Relaxed structures: TiW

Films of TiW with (100) faces were cut to different thicknesses. Each has the bulk's composition, and bare surfaces. The in-plane lattice was held at the bulk's, and all atoms relaxed.

The (100) surface of TiW (Cmmm), 4.7 Å film, relaxed in PBEsol (Quantum ESPRESSO):
6
Lattice="4.4238 0 0 0 4.5033 0 0 0 16.1372" pbc="T T F"
Ti 2.212 0 6.574
W 0 2.252 6.767
W 0 0 8.069
Ti 2.212 2.252 8.069
W 0 2.252 9.37
Ti 2.212 0 9.563
